Relaxed structures: RuGe

In RuGe, one Ge atom in 16 was replaced by P, As or Sb. All runs used one cell of 32 atoms, in which the atoms and the lattice relaxed.

P substituting for Ge in RuGe (P213), 1 in 16, relaxed in PBEsol (VASP):
{"group": "R3", "cell": {"a": 13.696, "c": 8.309}, "sites": [["Ge", "9b", 0.0253, 0.6381, 0.6366], ["Ge", "9b", 0.0255, 0.138, 0.6388], ["Ge", "9b", 0.0294, 0.2229, 0.9714], ["Ge", "9b", 0.1666, 0.8326, 0.4211], ["Ge", "9b", 0.1913, 0.4695, 0.9691], ["P", "3a", 0, 0, 0.0783], ["Ru", "3a", 0, 0, 0.3578], ["Ru", "9b", 0.0442, 0.8352, 0.2059], ["Ru", "9b", 0.0442, 0.3377, 0.2076], ["Ru", "9b", 0.1226, 0.1196, 0.8815], ["Ru", "9b", 0.1658, 0.7058, 0.2069], ["Ru", "9b", 0.1666, 0.8332, 0.7157]]}

As substituting for Ge in RuGe (P213), 1 in 16, relaxed in PBEsol (VASP):
{"group": "R3", "cell": {"a": 13.692, "c": 8.358}, "sites": [["As", "3a", 0, 0, 0.0836], ["Ge", "9b", 0.0252, 0.1383, 0.6375], ["Ge", "9b", 0.0253, 0.6379, 0.6376], ["Ge", "9b", 0.0298, 0.2234, 0.9696], ["Ge", "9b", 0.1663, 0.8328, 0.4208], ["Ge", "9b", 0.1913, 0.4695, 0.9719], ["Ru", "3a", 0, 0, 0.3727], ["Ru", "9b", 0.0433, 0.8354, 0.2069], ["Ru", "9b", 0.0444, 0.3369, 0.2069], ["Ru", "9b", 0.125, 0.1229, 0.8755], ["Ru", "9b", 0.164, 0.7059, 0.2078], ["Ru", "9b", 0.1667, 0.3342, 0.7134]]}

Sb substituting for Ge in RuGe (P213), 1 in 16, relaxed in PBEsol (VASP):
{"group": "R3", "cell": {"a": 13.71, "c": 8.436}, "sites": [["Ge", "9b", 0.0009, 0.5011, 0.0868], ["Ge", "9b", 0.0247, 0.1381, 0.6363], ["Ge", "9b", 0.0255, 0.6389, 0.6396], ["Ge", "9b", 0.0307, 0.2245, 0.966], ["Ge", "9b", 0.1913, 0.4692, 0.9765], ["Ru", "3a", 0, 0, 0.3924], ["Ru", "9b", 0.0416, 0.8351, 0.2078], ["Ru", "9b", 0.0447, 0.3349, 0.2059], ["Ru", "9b", 0.1291, 0.1276, 0.8683], ["Ru", "9b", 0.1616, 0.7063, 0.209], ["Ru", "9b", 0.1653, 0.3342, 0.7097], ["Sb", "3a", 0, 0, 0.0902]]}
